Computed properties of CoPtTi2Si4 (Pm)

CoPtTi2Si4 was modelled from PtNiSi2 (Pmc21; itself made from PtSi by substitution) by replacing 50% of the Pt by Co in an ordered pattern, then replacing Ni by Ti.

The geometry is from r2SCAN (VASP, 450 eV cutoff) under symmetry constraints. Values from PBEsol (VASP) and the machine-learned potential MACE-MPA-0 follow a separate relaxation.

Computing times, on virtual CPUs of a shared Intel Xeon server
Method | k-points | One run
r2SCAN (VASP) | 11×6×7 | 4.6 min on 4 CPUs
PBEsol (VASP) | 11×6×7 | 3.7 min on 1 CPU
r2SCAN+rVV10 (VASP) | 11×6×7 | 8.2 min on 4 CPUs
MACE-MPA-0 | n/a | under 1 s on 1 CPU
One run is the wall time to compute the 8-atom cell from scratch, at fixed geometry with those k-points, plus any analysis of its bands, orbitals and charges, which differs between methods.

The cell's proportions changed by 34% as it relaxed. The properties listed below are for a state with no moment on Co. The density of states is a broadened average over interpolated bands, and can be 20% or more from the value at the Fermi level itself.

The crystal is monoclinic (Pm). Its primitive cell in POSCAR format:
CoPtTi2Si4
1.0
0 2.917 0
0.0396 0 -6.6167
-5.8713 0 -0.0003
Si Ti Co Pt
4 2 1 1
Direct
0.5 0.8262 0.3387
0 0.7289 0.667
0.5 0.1822 0.8034
0 0.2699 0.183
0.5 0.4463 0.4945
0.5 0.5498 0.9988
0 0.0673 0.5057
0 0.9294 0.0089

Formation energy (eV/atom): r2SCAN gives −0.478, PBEsol gives −0.591, MACE-MPA-0 gives −0.503
Volume per atom (Å³): r2SCAN gives 14.17, PBEsol gives 13.94, MACE-MPA-0 gives 14.42
Bulk modulus (GPa): MACE-MPA-0 gives 125
Density of states at E_F (states/eV per atom): r2SCAN gives 0.54, PBEsol gives 0.55

It has no band gap in r2SCAN, and the states at the Fermi level are mainly Ti d and Co d.

At 0 K, MACE-MPA-0 finds no imaginary vibration in a supercell of 16 atoms.